Relaxed structures: NpFe2

In NpFe2, every Np atom was replaced by Y, Zr or Hf. Each began in the structure of NpFe2, and the atoms and the lattice relaxed within its symmetry.

NpFe2 (Fd-3m), spin-polarized, unstable to distortion according to a learned potential, relaxed in PBEsol (VASP):
{"group": "Fd-3m", "origin": 2, "cell": {"a": 6.801}, "sites": [["Fe", "16d", 0, 0, 0.5], ["Np", "8a", 0.125, 0.125, 0.125]]}

NpFe2 (Fd-3m), spin-polarized, unstable to distortion according to a learned potential, relaxed in r2SCAN (VASP) (doubtful):
{"group": "Fd-3m", "origin": 2, "cell": {"a": 7.151}, "sites": [["Fe", "16d", 0, 0, 0.5], ["Np", "8a", 0.125, 0.125, 0.125]]}

NpFe2 (Fd-3m), spin-polarized, unstable to distortion according to a learned potential, relaxed in MS-B86bl (VASP) (doubtful):
{"group": "Fd-3m", "origin": 2, "cell": {"a": 6.94}, "sites": [["Fe", "16d", 0, 0, 0.5], ["Np", "8a", 0.125, 0.125, 0.125]]}

YFe2 (Fd-3m), spin-polarized, relaxed in MS-B86bl (VASP) (doubtful):
{"group": "Fd-3m", "origin": 2, "cell": {"a": 7.299}, "sites": [["Fe", "16d", 0, 0, 0.5], ["Y", "8a", 0.125, 0.125, 0.125]]}

ZrFe2 (Fd-3m), spin-polarized, relaxed in MS-B86bl (VASP):
{"group": "Fd-3m", "origin": 2, "cell": {"a": 7.026}, "sites": [["Fe", "16d", 0, 0, 0.5], ["Zr", "8a", 0.125, 0.125, 0.125]]}

HfFe2 (Fd-3m), spin-polarized, relaxed in MS-B86bl (VASP):
{"group": "Fd-3m", "origin": 2, "cell": {"a": 6.948}, "sites": [["Fe", "16d", 0, 0, 0.5], ["Hf", "8a", 0.125, 0.125, 0.125]]}

ZrFe2 (Fd-3m), held on the lattice of NpFe2, spin-polarized, relaxed in PBEsol (VASP):
{"group": "Fd-3m", "origin": 2, "cell": {"a": 6.801}, "sites": [["Fe", "16d", 0, 0, 0.5], ["Zr", "8a", 0.125, 0.125, 0.125]]}

ZrFe2 (Fd-3m), held on the lattice of NpFe2, spin-polarized, relaxed in r2SCAN (VASP) (doubtful):
{"group": "Fd-3m", "origin": 2, "cell": {"a": 7.018}, "sites": [["Fe", "16d", 0, 0, 0.5], ["Zr", "8a", 0.125, 0.125, 0.125]]}

ZrFe2 (Fd-3m), held on the lattice of NpFe2, spin-polarized, relaxed in MS-B86bl (VASP):
{"group": "Fd-3m", "origin": 2, "cell": {"a": 6.94}, "sites": [["Fe", "16d", 0, 0, 0.5], ["Zr", "8a", 0.125, 0.125, 0.125]]}
